Computed properties of KYCrO3 (Imm2)

KYCrO3 was derived from KScCuO3 (Imm2; itself made from Sr2CuO3 by substitution) by replacing Sc by Y, then replacing Cu by Pd, then replacing Pd by Cr.

PBEsol: plane-wave DFT, gave the structure
MACE-MPA-0: machine-learned potential, relaxed for itself

Computing times, on virtual CPUs of a shared Intel Xeon (Granite Rapids) server
Method | k-points | One run
PBEsol | 11×11×11 | 2 min on 4 CPUs
MACE-MPA-0 | n/a | under 1 s on 1 CPU
One run is the wall time to compute the 6-atom cell from scratch, at fixed geometry with those k-points, plus any analysis of its bands, orbitals and charges, which differs between methods.

A machine-learned potential finds that this structure, once disturbed, distorts and gains at least 105 meV per atom. The density of states is a broadened average over interpolated bands, and can be 20% or more from the value at the Fermi level itself. PBEsol often misses the gap of magnetic compounds like this one. Bulk KYCrO3 was computed with parallel spins. At its relaxed geometry under PBEsol, the lower of two antiparallel starts ends about 180 meV per magnetic atom lower, so the moment, gap and stability given are not the ground state's.

The crystal is orthorhombic (Imm2). Its primitive cell in extended XYZ format, in Å:
6
Lattice="-3.3919 0 0 0 3.8127 0 1.696 -1.9063 -6.1034" pbc="T T T"
O -1.696 1.906 -5.898
O -1.696 0 -4.241
O 0 1.906 -2.07
K -1.696 0 -1.788
Y 0 1.906 -4.218
Cr 0 1.906 -0.096

At 0 K, MACE-MPA-0 finds it unstable, with imaginary vibration at the zone centre (down to 200i cm⁻¹).

Formation energy (eV/atom): PBEsol gives −2.164
Spin moment per atom (μB): PBEsol gives 0.51
Volume per atom (Å³): PBEsol gives 13.16, MACE-MPA-0 gives 14.48
Density of states at E_F (states/eV per atom): PBEsol gives 0.42

It has no band gap in PBEsol, and the states at the Fermi level are mainly Cr d. r2SCAN in a DFT program has no result, as it didn't converge within the allowed steps.